Relaxed structures: NiClBr

Sheets with different numbers of (0001) layers were taken from layered NiClBr, stacked as in the bulk. Each sheet stands free in vacuum, and its atoms and in-plane lattice relaxed.

NiClBr (R3m), spin-polarized, relaxed in PBE+D3(BJ) (GPAW):
{"group": "R3m", "cell": {"a": 3.55, "c": 17.59}, "sites": [["Br", "3a", 0, 0, 0.7455], ["Cl", "3a", 0, 0, 0.2577], ["Ni", "3a", 0, 0, 0.9968]]}

A sheet of NiClBr (R3m), 1 layer, spin-polarized, relaxed in PBE+D3(BJ) (GPAW):
3
Lattice="3.55 0 0 -1.775 3.0744 0 0 0 15.717" pbc="T T F"
Cl 0 2.05 6.496
Ni 0 0 7.767
Br 1.775 1.025 9.228

A sheet of NiClBr (R3m), 2 layers, spin-polarized, relaxed in PBE+D3(BJ) (GPAW) (doubtful):
6
Lattice="3.5493 0 0 -1.7747 3.0738 0 0 0 21.5786" pbc="T T F"
Cl 0 2.049 6.489
Ni 0 0 7.762
Br 1.775 1.025 9.216
Cl 0 0 12.37
Ni 1.775 1.025 13.636
Br 0 2.049 15.095
